Monoclinic NbAsO5 from first principles

This crystal was modelled from NbSbO5 (Cc; itself made from Nb2O5 by substitution) by replacing Sb by As.

The geometry is from PBE (Quantum ESPRESSO, 45 Ry cutoff) under symmetry constraints. Single-point runs followed with the hybrid r2SCANh (VASP) and r2SCAN (VASP). Values from the machine-learned potential SevenNet-l3i5 follow a separate relaxation.

Computing times, on virtual CPUs of a shared server
Method | k-points | One run
PBE (Quantum ESPRESSO) | 6×6×5 | 3.6 min on 8 CPUs
r2SCAN (VASP) | 6×6×5 | not given
r2SCANh (VASP) | 3×3×3 | not given
SevenNet-l3i5 | n/a | 1.2 s on 1 CPU
One run is the wall time to compute the 14-atom cell from scratch, at fixed geometry with those k-points, plus any analysis of its bands, orbitals and charges, which differs between methods.

{"space_group": "Cc (No. 9)", "abc_angstrom": [12.636, 5.364, 5.443], "angles": [90, 106.78, 90], "sites": [["O", "4a", 0.2054, 0.0485, 0.6338], ["O", "4a", 0.2966, 0.3696, 0.4296], ["O", "4a", 0.4888, 0.6694, 0.2436], ["O", "4a", 0.1172, 0.5517, 0.4828], ["O", "4a", 0.3972, 0.1059, 0.0232], ["Nb", "4a", 0.1375, 0.2512, 0.2593], ["As", "4a", 0.3573, 0.1628, 0.6777]]}

Nb has 6 O at 1.80 to 2.25 Å; As has 5 O at 1.75 to 1.96 Å.

Property | Method and value
Band gap (eV) | PBE gives 1.95, r2SCANh gives 3.20, r2SCAN gives 2.36
Formation energy (eV/atom) | PBE gives −1.753, SevenNet-l3i5 gives −1.731
Volume per atom (Å³) | PBE gives 12.62, SevenNet-l3i5 gives 12.63
Bulk modulus (GPa) | SevenNet-l3i5 gives 45
Harmonic-mean electron mass (m_e) | PBE gives 0.797

In PBE the gap is nearly direct; the valence edge is mainly O p; the conduction edge is mainly O p and As s.

At 0 K, SevenNet-l3i5 finds no imaginary vibration in a supercell of 28 atoms.